Computed properties of In3GaAl2Sb6 (C222)

The starting structure is that of InAlSb2 (P-4m2), with 1/3 of the Al replaced by Ga in one ordered arrangement.

We optimised the atoms and lattice with plane-wave r2SCAN in VASP, keeping the symmetry. We then ran G0W0@HSE06 (VASP) on the result. For comparison we relaxed it with PBEsol (VASP).

Computing times, on virtual CPUs of a shared Intel Xeon server
Method | k-points | One run
r2SCAN (VASP) | 5×5×5 | not given
r2SCAN (GPAW) | 5×5×5 | 37 min on 8 CPUs
PBEsol (VASP) | 5×5×5 | not given
LAK (VASP) | 5×5×5 | not given
MS0 (VASP) | 5×5×5 | not given
SCAN0 (VASP) | 3×3×3 | not given
HSE06 (VASP) | 3×3×3 | not given
G0W0@HSE06 (VASP) | 2×2×2 | not given
evGW@r2SCAN (VASP) | 2×2×2 | not given
One run is the wall time to compute the 12-atom cell from scratch, at fixed geometry with those k-points, plus any analysis of its bands, orbitals and charges, which differs between methods.

The G0W0@HSE06 gap is rough, as its basis and k-mesh aren't fully converged. Spin-orbit coupling is left out of the properties listed below, though the crystal holds Sb.

data_In3GaAl2Sb6
_symmetry_space_group_name_H-M 'C222'
_symmetry_Int_Tables_number 21
_cell_length_a 6.351
_cell_length_b 19.049
_cell_length_c 6.376
_cell_angle_alpha 90
_cell_angle_beta 90
_cell_angle_gamma 90
loop_
_atom_site_label
_atom_site_fract_x
_atom_site_fract_y
_atom_site_fract_z
Al1 0 0.3335 0
Ga1 0 0 0
In1 0 0.1664 0.5
In2 0 0.5 0.5
Sb1 0.2507 0.583 0.2329
Sb2 0.25 0.25 0.2339

At 0 K, the machine-learned potential SevenNet-l3i5 finds no imaginary vibration in a supercell of 24 atoms.

Method | Band gap (eV) | Formation energy (eV/atom) | Volume per atom (Å³) | Harmonic-mean electron mass (m_e)
r2SCAN | 0.60 | −0.235 | 32.14 | 0.044
G0W0@HSE06 | 1.06 | n/a | n/a | n/a
PBEsol | 0.20 | −0.085 | 31.73 | n/a

In r2SCAN the gap is direct; the valence edge is mainly Sb p. evGW@r2SCAN tends to overestimate gaps. The self-consistent evGW@r2SCAN in the program VASP gives a band gap of 1.01 eV. SCAN0 typically makes a semiconductor's gap 0.7 eV too wide. The hybrid SCAN0 in the program VASP disagrees on the band gap, giving 1.35 eV.